Magnetic moments of K4Na2Ni2O5 (P42/mnm)

The starting structure is that of K6Co2O5 (P42/mnm), with Co replaced by Ni, and the K on one of its sites replaced by Na.

VASP relaxed the atoms and the lattice in PBE+U, with PBE PAW potentials (O, Na_pv, K_sv, Ni_pv), a 520 eV cutoff, Gaussian smearing of 0.05 eV, U = 6.2 eV on Ni d and 4×4×2 k-points along the computed cell's own vectors. r2SCAN was run once at that geometry, with no U, from the same starting spins. The spins are collinear and spin–orbit coupling is left out, so no moment has an orbital part. An atom's moment is the part within a sphere round it, so the atoms' moments needn't add up to the cell's. In a test, such moments on V to Ni lay typically 0.2 to 0.4 μB from measured ordered moments. In a test, a search of spin orders like the one below ended with antiparallel spins for three in four known antiferromagnets, and with parallel ones for seven in eight ferromagnets.

Computing times, on virtual CPUs of a shared server
Method | k-points | Work | Runs | Total CPU time
PBE+U (VASP) | 4×4×2 | 1 cell of 26 atoms, relaxed | 8 | 8.2 h
r2SCAN (VASP) | 4×4×2 | 1 cell of 26 atoms, fixed geometry | 1 | 2.2 h
A total includes any relaxation, mostly from another method's geometry, and further runs for band edges, spin states, other properties or references, whose cells and meshes can differ.

The PBE+U formation energy is against the pure elements, each relaxed by the same method but with no U on Ni. It includes the fitted corrections of Wang et al. (2021) that the Materials Project uses: −0.687 eV for each O and −2.541 eV for each Ni. In a test on known compounds, such values lay typically 0.05 eV per atom from measured enthalpies, and over 0.18 in one case of ten. It doesn't show whether the crystal is stable against other compounds.

Property | Method and value
Net spin moment of the 26-atom cell | PBE+U gives 0.00 μB, r2SCAN gives 0.00 μB
Formation energy | PBE+U gives −1.315 eV/atom
Volume | PBE+U gives 18.09 Å³ per atom

In PBE+U the state given has antiparallel spins that cancel, and a gap at the computed k-points. Its spins started with sizes of 3 μB on Ni. The crystal was first relaxed from a start with parallel spins, and two other patterns of signs were then tried at that geometry. The lower lay 42 meV per atom of Ni below the first state, so it was relaxed in its turn and is the one given. The first had parallel spins, with a net moment of 8.00 μB for this cell. An order that wasn't tried may lie lower. The relaxation kept the symmetry of the atoms and their starting spins. Any distortions of under 0.02 Å were then averaged out.

The crystal is tetragonal (P42/mnm). Its 26-atom cell in JSON:
{"lattice_angstrom": [[6.5904, 0.0, 0.0], [0.0, 6.5904, 0.0], [0.0, 0.0, 10.8264]], "species": ["O", "O", "O", "O", "O", "O", "O", "O", "O", "O", "Na", "Na", "Na", "Na", "K", "K", "K", "K", "K", "K", "K", "K", "Ni", "Ni", "Ni", "Ni"], "fractional": [[0.0, 0.0, 0.5], [0.5, 0.5, 0.0], [0.8038, 0.8038, 0.1454], [0.6962, 0.3038, 0.3546], [0.8038, 0.8038, 0.8546], [0.6962, 0.3038, 0.6454], [0.1962, 0.1962, 0.1454], [0.1962, 0.1962, 0.8546], [0.3038, 0.6962, 0.6454], [0.3038, 0.6962, 0.3546], [0.5, 0.5, 0.7765], [0.0, 0.0, 0.2765], [0.0, 0.0, 0.7235], [0.5, 0.5, 0.2235], [0.824, 0.176, 0.0], [0.176, 0.824, 0.0], [0.324, 0.324, 0.5], [0.676, 0.676, 0.5], [0.5, 0.0, 0.75], [0.0, 0.5, 0.25], [0.0, 0.5, 0.75], [0.5, 0.0, 0.25], [0.2027, 0.7973, 0.5], [0.7027, 0.7027, 0.0], [0.7973, 0.2027, 0.5], [0.2973, 0.2973, 0.0]]}

Spin moments in μB, in the same order of atoms:
PBE+U: 0.00 0.00 0.12 −0.12 0.12 −0.12 −0.12 −0.12 0.12 0.12 0.00 0.00 0.00 0.00 0.00 0.00 0.00 0.00 0.00 0.00 0.00 0.00 1.60 1.60 −1.60 −1.60
r2SCAN: 0.00 0.00 0.19 −0.19 0.19 −0.19 −0.19 −0.19 0.19 0.19 0.00 0.00 0.00 0.00 0.00 0.00 0.00 0.00 0.00 0.00 0.00 0.00 1.39 1.39 −1.39 −1.39